Ti2NbSn (Ama2)

This crystal was derived from Ti2VSn (Ama2) by replacing V by Nb.

Method
r2SCAN: meta-GGA DFT (our DFT code), gave the structure
HSE06: hybrid DFT (our DFT code), at the r2SCAN geometry
PBEsol: plane-wave DFT (our DFT code), relaxed for itself
MACE-MPA-0: machine-learned potential, relaxed for itself

Computing times, on virtual CPUs of a shared AMD EPYC server
Method | k-points | One run
r2SCAN (our DFT code) | 8×8×8 | 95 s on 1 CPU
PBEsol (our DFT code) | 8×8×8 | 63 s on 1 CPU
OFR2 (VASP) | 8×8×8 | not given
r2SCAN+SOC (our DFT code) | 8×8×8 | 88 s on 4 CPUs
HSE06 (our DFT code) | 7×7×7 | 1.9 min on 8 CPUs
MACE-MPA-0 | n/a | under 1 s on 1 CPU
One run is the wall time to compute the 8-atom cell from scratch, at fixed geometry with those k-points, plus any analysis of its bands, orbitals and charges, which differs between methods.

HSE06 tends to make a metal's bands too wide and its moments too large, so a GGA is often nearer to measurement. The density of states is a broadened average over interpolated bands, and can be 20% or more from the value at the Fermi level itself.

Structure
The crystal is orthorhombic, Ama2 (No. 40), with a = 5.298 Å, b = 7.441 Å, c = 7.358 Å. Its sites are Ti 4a (0, 0, 0.010), 4b (1/4, 0.371, 0.118); Nb 4b (1/4, 0.122, 0.364); Sn 4b (1/4, 0.242, 0.748).

Properties
Property | r2SCAN | HSE06 | PBEsol | MACE-MPA-0
Formation energy (eV/atom) | −0.297 | n/a | −0.313 | −0.286
Volume per atom (Å³) | 18.13 | n/a | 17.62 | 18.17
Bulk modulus (GPa) | n/a | n/a | 139 | 121
Density of states at E_F (states/eV per atom) | 1.46 | 1.02 | 1.57 | n/a
Shear modulus (GPa) | n/a | n/a | 34 | 48
Debye temperature from elasticity (K) | n/a | n/a | 280 | 331
Highest phonon at Γ (cm⁻¹) | n/a | n/a | 290 | 271

It has no band gap in r2SCAN, and the states at the Fermi level are mainly Ti d and Nb d. It has none in HSE06 either.

Stability
At 0 K, MACE-MPA-0 finds no imaginary vibration in a supercell of 64 atoms.